Relaxed structures: MgCd2Hg3Te6

The amount of Au in MgCd2Hg3Te6 was varied, by putting it in place of one Hg atom (site 2 of 3) in cells of 36 and 24 atoms. In each cell the atoms and the lattice relaxed.

Au substituting for Hg (site 2 of 3) in MgCd2Hg3Te6 (P3m1), 11.1% Au, relaxed in r2SCAN (VASP):
{"group": "P31m", "cell": {"a": 8.01, "c": 22.52}, "sites": [["Au", "1a", 0, 0, 0.4992], ["Cd", "3c", 0, 0.3331, 0.663], ["Cd", "3c", 0, 0.6665, 0.8319], ["Hg", "1a", 0, 0, 0.0006], ["Hg", "2b", "1/3", "2/3", 0.0007], ["Hg", "2b", "1/3", "2/3", 0.5008], ["Hg", "3c", 0, 0.3334, 0.1697], ["Mg", "3c", 0, 0.6697, 0.3376], ["Te", "1a", 0, 0, 0.3752], ["Te", "1a", 0, 0, 0.8741], ["Te", "2b", "1/3", "2/3", 0.3728], ["Te", "2b", "1/3", "2/3", 0.8743], ["Te", "3c", 0, 0.3213, 0.5376], ["Te", "3c", 0, 0.3333, 0.0434], ["Te", "3c", 0, 0.6664, 0.706], ["Te", "3c", 0, 0.6669, 0.2121]]}

Au substituting for Hg (site 2 of 3) in MgCd2Hg3Te6 (P3m1), 11.1% Au, relaxed in PBEsol (GPAW):
{"group": "P31m", "cell": {"a": 7.93, "c": 22.291}, "sites": [["Au", "1a", 0, 0, 0.5004], ["Cd", "3c", 0, 0.3336, 0.1684], ["Cd", "3c", 0, 0.6666, 0.3362], ["Hg", "1a", 0, 0, 0.0004], ["Hg", "2b", "1/3", "2/3", 0.0002], ["Hg", "2b", "1/3", "2/3", 0.4978], ["Hg", "3c", 0, 0.6667, 0.8311], ["Mg", "3c", 0, 0.3305, 0.6625], ["Te", "1a", 0, 0, 0.1268], ["Te", "1a", 0, 0, 0.6235], ["Te", "2b", "1/3", "2/3", 0.1266], ["Te", "2b", "1/3", "2/3", 0.6257], ["Te", "3c", 0, 0.3333, 0.7888], ["Te", "3c", 0, 0.3334, 0.2939], ["Te", "3c", 0, 0.6667, 0.9575], ["Te", "3c", 0, 0.6787, 0.4611]]}

Au substituting for Hg (site 2 of 3) in MgCd2Hg3Te6 (P3m1), 16.7% Au, relaxed in r2SCAN (VASP):
24
Lattice="4.6206 0 0 -2.3103 4.0015 0 0 0 44.8971" pbc="T T T"
Hg 0 0 0.111
Te 0 0 2.956
Cd 0 2.668 3.914
Te 0 2.668 6.751
Cd 2.31 1.334 7.719
Te 2.31 1.334 10.554
Au 0 0 11.117
Te 0 0 13.941
Mg 0 2.668 14.714
Te 0 2.668 17.533
Hg 2.31 1.334 18.499
Te 2.31 1.334 21.342
Hg 0 0 22.305
Te 0 0 25.158
Cd 0 2.668 26.108
Te 0 2.668 28.954
Cd 2.31 1.334 29.911
Te 2.31 1.334 32.75
Hg 0 0 33.725
Te 0 0 36.577
Mg 0 2.668 37.428
Te 0 2.668 40.229
Hg 2.31 1.334 41.207
Te 2.31 1.334 44.04

Au substituting for Hg (site 2 of 3) in MgCd2Hg3Te6 (P3m1), 16.7% Au, relaxed in PBEsol (GPAW):
24
Lattice="4.5758 0 0 -2.2879 3.9628 0 0 0 44.4338" pbc="T T T"
Hg 0 0 0.126
Te 0 0 2.943
Cd 0 2.642 3.877
Te 0 2.642 6.676
Cd 2.288 1.321 7.614
Te 2.288 1.321 10.412
Au 0 0 10.995
Te 0 0 13.766
Mg 0 2.642 14.568
Te 0 2.642 17.374
Hg 2.288 1.321 18.33
Te 2.288 1.321 21.144
Hg 0 0 22.1
Te 0 0 24.922
Cd 0 2.642 25.849
Te 0 2.642 28.655
Cd 2.288 1.321 29.584
Te 2.288 1.321 32.384
Hg 0 0 33.346
Te 0 0 36.167
Mg 0 2.642 37.039
Te 0 2.642 39.831
Hg 2.288 1.321 40.794
Te 2.288 1.321 43.601
